Crystal record: Ru2Fe4CoNi5 (I4mm)

Ru2Fe4CoNi5 was modelled from RuFe2Ni3 (P4/mmm; itself made from NiFe by substitution) by replacing 16.7% of the Ni by Co in an ordered pattern.

How was it computed?
The geometry is from PBEsol (VASP, 450 eV cutoff) under symmetry constraints. Single-point runs followed with r2SCAN (VASP). Values from the machine-learned potential PET-OMat-S follow a separate relaxation.

Computing times, on virtual CPUs of a shared server
Method | k-points | One run
PBEsol (VASP) | 8×8×8 | 2.7 min on 12 CPUs
r2SCAN (VASP) | 8×8×8 | 10 min on 16 CPUs
PET-OMat-S | n/a | under 1 s on 1 CPU
One run is the wall time to compute the 12-atom cell from scratch, at fixed geometry with those k-points, plus any analysis of its bands, orbitals and charges, which differs between methods.

Bulk Ru2Fe4CoNi5 was computed with parallel spins. At its relaxed geometry under PBEsol, one antiparallel start ends about 75 meV per magnetic atom higher, and no other order was tried.

What does the calculation predict?
Property | PBEsol | PET-OMat-S | r2SCAN
Formation energy (eV/atom) | 0.043 | 0.036 | n/a
Spin moment per atom (μB) | 1.22 | n/a | 1.39
Volume per atom (Å³) | 11.21 | 11.67 | n/a
Bulk modulus (GPa) | n/a | 192 | n/a

It has no band gap in PBEsol, and the states at the Fermi level are mainly Ni d, Fe d and Ru d.

What is known of its stability?
At 0 K, PET-OMat-S finds no imaginary vibration in a supercell of 48 atoms. In PBEsol it is unstable against its elements.

Where are the atoms?
The crystal is tetragonal (I4mm). Its primitive cell in POSCAR format:
Ru2Fe4CoNi5
1.0
-2.5108 2.5108 0
-2.5108 -2.5108 0
2.5108 0 10.67
Fe Co Ni Ru
4 1 5 2
Direct
0.1685 0.1685 0.337
0.6685 0.6685 0.337
0.3309 0.3309 0.6617
0.8309 0.8309 0.6617
0.0863 0.5863 0.1725
0.5864 0.0864 0.1728
0.2498 0.7498 0.4997
0.7496 0.2496 0.4993
0.4133 0.9133 0.8266
0.9132 0.4132 0.8264
0.0013 0.0013 0.0026
0.5013 0.5013 0.0026